Crystal record: PbFe2TiO6 (R3)

PbFe2TiO6 was modelled from BaFe2HfO6 (R32; itself made from LaAlO3 by substitution) by replacing Hf by Ti, then replacing Ba by Pb.

Method
VASP relaxed the cell in PBEsol, with PBE PAW potentials (O, Ti_sv, Fe, Pb_d), a 520 eV cutoff, Gaussian smearing of 0.02 eV. That geometry also served for the hybrid HSE06 (VASP).

Computing times, on virtual CPUs of a shared server
Method | k-points | One run
PBEsol (VASP) | 6×6×6 | 2.8 min on 4 CPUs
TPSS (VASP) | 6×6×6 | 6.8 min on 4 CPUs
HSE06 (VASP) | 3×3×3 | 19 min on 6 CPUs
One run is the wall time to compute the 10-atom cell from scratch, at fixed geometry with those k-points, plus any analysis of its bands, orbitals and charges, which differs between methods.

The HSE06 k-mesh misses a band edge, which was reached by a step of 0.08 eV along the PBEsol bands. Spin-orbit coupling is left out of the properties listed below, though the crystal holds Pb. Bulk PbFe2TiO6 was computed with one antiparallel order, which can lower its symmetry. At its relaxed geometry under PBEsol, the parallel order ends about 360 meV per magnetic atom higher, and no other order was tried.

Structure
The crystal is trigonal (R3). Its primitive cell in POSCAR format:
PbFe2TiO6
1.0
-2.6282 1.5174 -4.6763
2.6282 1.5174 -4.6763
0 -3.0348 -4.6763
O Fe Pb Ti
6 2 1 1
Direct
0.6524 0.9928 0.3331
0.9928 0.3331 0.6524
0.3331 0.6524 0.9928
0.9416 0.4602 0.0472
0.0472 0.9416 0.4602
0.4602 0.0472 0.9416
0.7475 0.7475 0.7475
0.2586 0.2586 0.2586
0.518 0.518 0.518
0.0487 0.0487 0.0487

Properties
Method | Band gap (eV) | Formation energy (eV/atom) | Volume per atom (Å³)
PBEsol | 0.69 | −1.766 | 11.19
HSE06 | 2.59 | n/a | n/a

In PBEsol the gap is indirect; the valence edge is mainly Fe d and O p; the conduction edge is mainly Fe d. In Quantum ESPRESSO, PBEsol gives a band gap of 0.79 eV. The machine-learned potential MACE-MPA-0 disagrees on the volume per atom, giving 12.06 Å³.

Stability
At 0 K, the machine-learned potential MACE-MPA-0 finds no imaginary vibration in a supercell of 80 atoms.